Relaxed structures: Na5LiF6

In Na5LiF6, every Na atom was replaced by K or Ag. Each began in the structure of Na5LiF6, and the atoms and the lattice relaxed within its symmetry.

Ag5LiF6 (P-3m1), held on the lattice of Na5LiF6, relaxed in PBE (Quantum ESPRESSO):
{"group": "P-3m1", "cell": {"a": 3.26, "c": 16.056}, "sites": [["Ag", "1a", 0, 0, 0], ["Ag", "2d", "1/3", "2/3", 0.1776], ["Ag", "2d", "1/3", "2/3", 0.6445], ["F", "2c", 0, 0, 0.2667], ["F", "2d", "1/3", "2/3", 0.4467], ["F", "2d", "1/3", "2/3", 0.9112], ["Li", "1b", 0, 0, 0.5]]}
